Relaxed structures: KNbO3

In KNbO3, one Nb atom in 8 was replaced by Zr, Ru or Ta. All runs used one cell of 40 atoms, in which the atoms and the lattice relaxed.

Zr substituting for Nb in KNbO3 (Amm2), 1 in 8, spin-polarized, relaxed in r2SCAN:
{"group": "Fmm2", "cell": {"a": 11.46, "b": 16.002, "c": 11.491}, "sites": [["K", "8c", 0, 0.125, 0.1268], ["K", "8c", 0, 0.1251, 0.6261], ["K", "16e", 0.2499, 0.1249, 0.3767], ["Nb", "4a", 0, 0, 0.8848], ["Nb", "8b", 0.25, 0.25, 0.1352], ["Nb", "8c", 0, 0.2492, 0.8857], ["Nb", "8d", 0.2431, 0, 0.629], ["O", "8c", 0, 0.1236, 0.8661], ["O", "8c", 0, 0.1309, 0.3676], ["O", "8d", 0.1227, 0, 0.9931], ["O", "8d", 0.126, 0, 0.7439], ["O", "8d", 0.1285, 0, 0.2393], ["O", "8d", 0.1302, 0, 0.4981], ["O", "16e", 0.1236, 0.248, 0.9937], ["O", "16e", 0.1269, 0.2486, 0.7431], ["O", "16e", 0.2499, 0.1258, 0.1188], ["Zr", "4a", 0, 0, 0.3723]]}

Zr substituting for Nb in KNbO3 (Amm2), 1 in 8, spin-polarized, relaxed in PBEsol:
{"group": "Fmm2", "cell": {"a": 11.407, "b": 15.973, "c": 11.43}, "sites": [["K", "8c", 0, 0.1251, 0.1265], ["K", "8c", 0, 0.1251, 0.6259], ["K", "16e", 0.2499, 0.1249, 0.3765], ["Nb", "4a", 0, 0, 0.8837], ["Nb", "8b", 0.25, 0.25, 0.1341], ["Nb", "8c", 0, 0.2493, 0.8844], ["Nb", "8d", 0.2437, 0, 0.6283], ["O", "8c", 0, 0.1236, 0.8665], ["O", "8c", 0, 0.1308, 0.3677], ["O", "8d", 0.1233, 0, 0.9938], ["O", "8d", 0.1255, 0, 0.7446], ["O", "8d", 0.128, 0, 0.2394], ["O", "8d", 0.1303, 0, 0.4977], ["O", "16e", 0.1242, 0.2478, 0.9943], ["O", "16e", 0.1263, 0.2484, 0.7437], ["O", "16e", 0.2499, 0.1258, 0.6192], ["Zr", "4a", 0, 0, 0.3722]]}

Zr substituting for Nb in KNbO3 (Amm2), 1 in 8, spin-polarized, relaxed in r2SCAN+D3(BJ)-ATM:
{"group": "Fmm2", "cell": {"a": 11.426, "b": 15.982, "c": 11.454}, "sites": [["K", "8c", 0, 0.125, 0.1265], ["K", "8c", 0, 0.1251, 0.6258], ["K", "16e", 0.2499, 0.1249, 0.3765], ["Nb", "4a", 0, 0, 0.8843], ["Nb", "8b", 0.25, 0.25, 0.1347], ["Nb", "8c", 0, 0.2492, 0.8851], ["Nb", "8d", 0.2433, 0, 0.6287], ["O", "8c", 0, 0.1236, 0.8664], ["O", "8c", 0, 0.1309, 0.3678], ["O", "8d", 0.123, 0, 0.9935], ["O", "8d", 0.1258, 0, 0.7442], ["O", "8d", 0.1283, 0, 0.2394], ["O", "8d", 0.1302, 0, 0.498], ["O", "16e", 0.124, 0.248, 0.994], ["O", "16e", 0.1266, 0.2485, 0.7434], ["O", "16e", 0.25, 0.1258, 0.119], ["Zr", "4a", 0, 0, 0.3721]]}

Ru substituting for Nb in KNbO3 (Amm2), 1 in 8, spin-polarized, relaxed in r2SCAN:
{"group": "Fmm2", "cell": {"a": 11.366, "b": 15.849, "c": 11.401}, "sites": [["K", "8c", 0, 0.1235, 0.6242], ["K", "8c", 0, 0.1249, 0.1275], ["K", "16e", 0.2487, 0.1243, 0.3771], ["Nb", "4a", 0, 0, 0.8834], ["Nb", "8b", 0.25, 0.25, 0.133], ["Nb", "8c", 0, 0.249, 0.3832], ["Nb", "8d", 0.2489, 0, 0.1344], ["O", "8c", 0, 0.124, 0.3702], ["O", "8c", 0, 0.1253, 0.8679], ["O", "8d", 0.1205, 0, 0.4909], ["O", "8d", 0.1239, 0, 0.9936], ["O", "8d", 0.1263, 0, 0.7432], ["O", "8d", 0.1264, 0, 0.2453], ["O", "16e", 0.1241, 0.2498, 0.9928], ["O", "16e", 0.1261, 0.2496, 0.2425], ["O", "16e", 0.2499, 0.1246, 0.6171], ["Ru", "4a", 0, 0, 0.3796]]}

Ru substituting for Nb in KNbO3 (Amm2), 1 in 8, spin-polarized, relaxed in PBEsol:
{"group": "Fmm2", "cell": {"a": 11.288, "b": 15.841, "c": 11.303}, "sites": [["K", "8c", 0, 0.1236, 0.6237], ["K", "8c", 0, 0.1246, 0.1265], ["K", "16e", 0.2488, 0.1242, 0.3761], ["Nb", "4a", 0, 0, 0.8806], ["Nb", "8b", 0.25, 0.25, 0.1307], ["Nb", "8c", 0, 0.2488, 0.3807], ["Nb", "8d", 0.2493, 0, 0.1313], ["O", "8c", 0, 0.1233, 0.3711], ["O", "8c", 0, 0.1255, 0.8693], ["O", "8d", 0.1217, 0, 0.4928], ["O", "8d", 0.1247, 0, 0.9946], ["O", "8d", 0.1254, 0, 0.2466], ["O", "8d", 0.1254, 0, 0.7444], ["O", "16e", 0.125, 0.2498, 0.4936], ["O", "16e", 0.1251, 0.2494, 0.2434], ["O", "16e", 0.2499, 0.1247, 0.1184], ["Ru", "4a", 0, 0, 0.3776]]}

Ru substituting for Nb in KNbO3 (Amm2), 1 in 8, spin-polarized, relaxed in r2SCAN+D3(BJ)-ATM:
{"group": "Fmm2", "cell": {"a": 11.328, "b": 15.833, "c": 11.357}, "sites": [["K", "8c", 0, 0.1236, 0.624], ["K", "8c", 0, 0.1248, 0.1271], ["K", "16e", 0.2487, 0.1243, 0.3767], ["Nb", "4a", 0, 0, 0.8826], ["Nb", "8b", 0.25, 0.25, 0.1324], ["Nb", "8c", 0, 0.2489, 0.3824], ["Nb", "8d", 0.249, 0, 0.1335], ["O", "8c", 0, 0.1238, 0.3704], ["O", "8c", 0, 0.1253, 0.8683], ["O", "8d", 0.1209, 0, 0.4915], ["O", "8d", 0.1243, 0, 0.9939], ["O", "8d", 0.126, 0, 0.7436], ["O", "8d", 0.1261, 0, 0.2456], ["O", "16e", 0.1244, 0.2499, 0.9931], ["O", "16e", 0.1257, 0.2496, 0.2429], ["O", "16e", 0.2499, 0.1246, 0.6175], ["Ru", "4a", 0, 0, 0.3792]]}

Ru substituting for Nb in KNbO3 (Amm2), 1 in 8, spin-polarized, relaxed in HSE06:
{"group": "Fmm2", "cell": {"a": 11.382, "b": 15.757, "c": 11.437}, "sites": [["K", "8c", 0, 0.1233, 0.6252], ["K", "8c", 0, 0.1253, 0.1281], ["K", "16e", 0.2489, 0.1245, 0.3782], ["Nb", "4a", 0, 0, 0.8856], ["Nb", "8b", 0.25, 0.25, 0.1348], ["Nb", "8c", 0, 0.2487, 0.3851], ["Nb", "8d", 0.2481, 0, 0.137], ["O", "8c", 0, 0.1247, 0.3692], ["O", "8c", 0, 0.125, 0.8667], ["O", "8d", 0.1187, 0, 0.4884], ["O", "8d", 0.1229, 0, 0.9931], ["O", "8d", 0.1269, 0, 0.2447], ["O", "8d", 0.1278, 0, 0.7423], ["O", "16e", 0.123, 0.2497, 0.9922], ["O", "16e", 0.1273, 0.2497, 0.2417], ["O", "16e", 0.2499, 0.1244, 0.616], ["Ru", "4a", 0, 0, 0.3806]]}

Ta substituting for Nb in KNbO3 (Amm2), 1 in 8, relaxed in r2SCAN:
{"group": "Fmm2", "cell": {"a": 11.411, "b": 15.878, "c": 11.456}, "sites": [["K", "8c", 0, 0.1248, 0.627], ["K", "8c", 0, 0.1251, 0.127], ["K", "16e", 0.2499, 0.1249, 0.8774], ["Nb", "4a", 0, 0, 0.8848], ["Nb", "8b", 0.25, 0.25, 0.1346], ["Nb", "8c", 0, 0.2499, 0.3845], ["Nb", "8d", 0.249, 0, 0.6336], ["O", "8c", 0, 0.1249, 0.3667], ["O", "8c", 0, 0.125, 0.8667], ["O", "8d", 0.1232, 0, 0.9928], ["O", "8d", 0.1236, 0, 0.4929], ["O", "8d", 0.1261, 0, 0.2432], ["O", "8d", 0.1268, 0, 0.7427], ["O", "16e", 0.1234, 0.2499, 0.4926], ["O", "16e", 0.1266, 0.2499, 0.7426], ["O", "16e", 0.2497, 0.125, 0.117], ["Ta", "4a", 0, 0, 0.3819]]}

Ta substituting for Nb in KNbO3 (Amm2), 1 in 8, relaxed in PBEsol:
{"group": "Fmm2", "cell": {"a": 11.353, "b": 15.863, "c": 11.383}, "sites": [["K", "8c", 0, 0.1249, 0.6266], ["K", "8c", 0, 0.1251, 0.1266], ["K", "16e", 0.2498, 0.125, 0.8769], ["Nb", "4a", 0, 0, 0.8834], ["Nb", "8b", 0.25, 0.25, 0.1332], ["Nb", "8c", 0, 0.25, 0.8832], ["Nb", "8d", 0.2487, 0, 0.6321], ["O", "8c", 0, 0.125, 0.8673], ["O", "8c", 0, 0.125, 0.3673], ["O", "8d", 0.124, 0, 0.9934], ["O", "8d", 0.1244, 0, 0.4936], ["O", "8d", 0.1255, 0, 0.2437], ["O", "8d", 0.1261, 0, 0.7434], ["O", "16e", 0.1241, 0.25, 0.4932], ["O", "16e", 0.1259, 0.2499, 0.7432], ["O", "16e", 0.2497, 0.125, 0.1175], ["Ta", "4a", 0, 0, 0.3802]]}

Ta substituting for Nb in KNbO3 (Amm2), 1 in 8, relaxed in r2SCAN+D3(BJ)-ATM:
{"group": "Fmm2", "cell": {"a": 11.373, "b": 15.863, "c": 11.412}, "sites": [["K", "8c", 0, 0.1248, 0.6267], ["K", "8c", 0, 0.1251, 0.1267], ["K", "16e", 0.2499, 0.125, 0.877], ["Nb", "4a", 0, 0, 0.8842], ["Nb", "8b", 0.25, 0.25, 0.134], ["Nb", "8c", 0, 0.2499, 0.3839], ["Nb", "8d", 0.2488, 0, 0.6329], ["O", "8c", 0, 0.1249, 0.3671], ["O", "8c", 0, 0.125, 0.867], ["O", "8d", 0.1236, 0, 0.9931], ["O", "8d", 0.1239, 0, 0.4932], ["O", "8d", 0.1258, 0, 0.2435], ["O", "8d", 0.1264, 0, 0.7431], ["O", "16e", 0.1238, 0.2499, 0.4929], ["O", "16e", 0.1262, 0.2499, 0.7429], ["O", "16e", 0.2497, 0.125, 0.1173], ["Ta", "4a", 0, 0, 0.3812]]}

Ta substituting for Nb in KNbO3 (Amm2), 1 in 8, relaxed in HSE06:
{"group": "Fmm2", "cell": {"a": 11.416, "b": 15.801, "c": 11.476}, "sites": [["K", "8c", 0, 0.1248, 0.6275], ["K", "8c", 0, 0.1252, 0.1277], ["K", "16e", 0.2499, 0.1249, 0.8781], ["Nb", "4a", 0, 0, 0.8861], ["Nb", "8b", 0.25, 0.25, 0.136], ["Nb", "8c", 0, 0.2499, 0.8859], ["Nb", "8d", 0.2489, 0, 0.6349], ["O", "8c", 0, 0.1249, 0.866], ["O", "8c", 0, 0.1252, 0.3659], ["O", "8d", 0.1222, 0, 0.9921], ["O", "8d", 0.1231, 0, 0.4925], ["O", "8d", 0.1269, 0, 0.2425], ["O", "8d", 0.1279, 0, 0.742], ["O", "16e", 0.1224, 0.25, 0.9919], ["O", "16e", 0.1276, 0.2499, 0.7419], ["O", "16e", 0.2496, 0.125, 0.1164], ["Ta", "4a", 0, 0, 0.383]]}
